Orthorhombic SrYNiO4 from first principles

The starting structure is that of BaLaAlO4 (P212121), with Al replaced by Ni, Ba replaced by Sr, and La replaced by Y.

Method
VASP relaxed the atoms and the lattice in PBE+U, with PBE PAW potentials (O, Ni_pv, Sr_sv, Y_sv), a 520 eV cutoff, Gaussian smearing of 0.05 eV, U = 6.2 eV on Ni d and 4×4×2 k-points along the computed cell's own vectors. r2SCAN was run once at that geometry, with no U, from the same starting spins. The spins are collinear and spin–orbit coupling is left out, so no moment has an orbital part. An atom's moment is the part within a sphere round it, so the atoms' moments needn't add up to the cell's. In a test, such moments on V to Ni lay typically 0.2 to 0.4 μB from measured ordered moments. In a test, a search of spin orders like the one below ended with antiparallel spins for three in four known antiferromagnets, and with parallel ones for seven in eight ferromagnets.

Computing times, on virtual CPUs of a shared Intel Xeon server
Method | k-points | Work | Runs | Total CPU time
PBE+U (VASP) | 4×4×2 | 1 cell of 28 atoms, relaxed | 10 | 18 h
r2SCAN (VASP) | 4×4×2 | 1 cell of 28 atoms, fixed geometry | 1 | 1.9 h
A total includes any relaxation, mostly from another method's geometry, and further runs for band edges, spin states, other properties or references, whose cells and meshes can differ.

The atoms moved far, or the cell changed much in shape, as it relaxed. So its bonds may not be those of the starting structure. In a metal, r2SCAN tends to overstate moments. The PBE+U formation energy is against the pure elements, each relaxed by the same method but with no U on Ni. It includes the fitted corrections of Wang et al. (2021) that the Materials Project uses: −0.687 eV for each O and −2.541 eV for each Ni. In a test on known compounds, such values lay typically 0.05 eV per atom from measured enthalpies, and over 0.18 in one case of ten. It doesn't show whether the crystal is stable against other compounds.

Structure
The crystal is orthorhombic (Pnma). Its 28-atom cell in extended XYZ format, in Å:
28
Lattice="5.5765 0 0 0 6.5744 0 0 0 9.7893" pbc="T T T"
O 4.259 3.118 7.84
O 1.47 0.169 1.95
O 1.318 6.405 6.844
O 4.106 3.457 2.945
O 1.394 4.931 0
O 4.182 4.931 0
O 4.182 1.644 4.895
O 1.394 1.644 4.895
O 1.318 3.118 7.84
O 4.106 0.169 1.95
O 4.259 6.405 6.844
O 1.47 3.457 2.945
O 2.788 3.991 5.671
O 0 5.871 4.118
O 2.788 0.703 9.013
O 0 2.584 0.776
Ni 0 3.779 8.989
Ni 2.788 6.083 0.8
Ni 0 0.492 5.694
Ni 2.788 2.796 4.095
Sr 0 0.576 9.041
Sr 2.788 5.999 4.146
Sr 2.788 2.712 0.748
Sr 0 3.863 5.643
Y 2.788 1.687 6.899
Y 2.788 4.974 7.785
Y 0 4.887 2.005
Y 0 1.6 2.89

Spin moments in μB, in the same order of atoms:
PBE+U: −0.10 −0.10 −0.10 −0.10 −0.09 −0.09 −0.09 −0.09 −0.10 −0.10 −0.10 −0.10 −0.02 −0.02 −0.02 −0.02 1.33 1.33 1.33 1.33 0.00 0.00 0.00 0.00 0.01 0.01 0.01 0.01
r2SCAN: −0.02 −0.02 −0.02 −0.02 −0.02 −0.02 −0.02 −0.02 −0.02 −0.02 −0.02 −0.02 0.13 0.13 0.13 0.13 0.86 0.86 0.86 0.86 0.00 0.00 0.00 0.00 0.01 0.01 0.01 0.01

Results
Net spin moment of the 28-atom cell: PBE+U gives 4.00 μB, r2SCAN gives 4.01 μB
Formation energy: PBE+U gives −2.678 eV/atom
Volume: PBE+U gives 12.82 Å³ per atom

In PBE+U the state given has parallel spins, and no gap or one of under 0.1 eV. Its spins started with sizes of 3 μB on Ni. The crystal was first relaxed from a start with parallel spins, and two other patterns of signs were then tried at that geometry. The first state is the one given. The nearest other had antiparallel spins that cancel, and lay 5 meV per atom of Ni above it. So small a difference leaves the true order open. The relaxation kept the symmetry of the atoms and their starting spins. Any distortions of under 0.02 Å were then averaged out. The crystal started in the space group P212121 and ended in Pnma.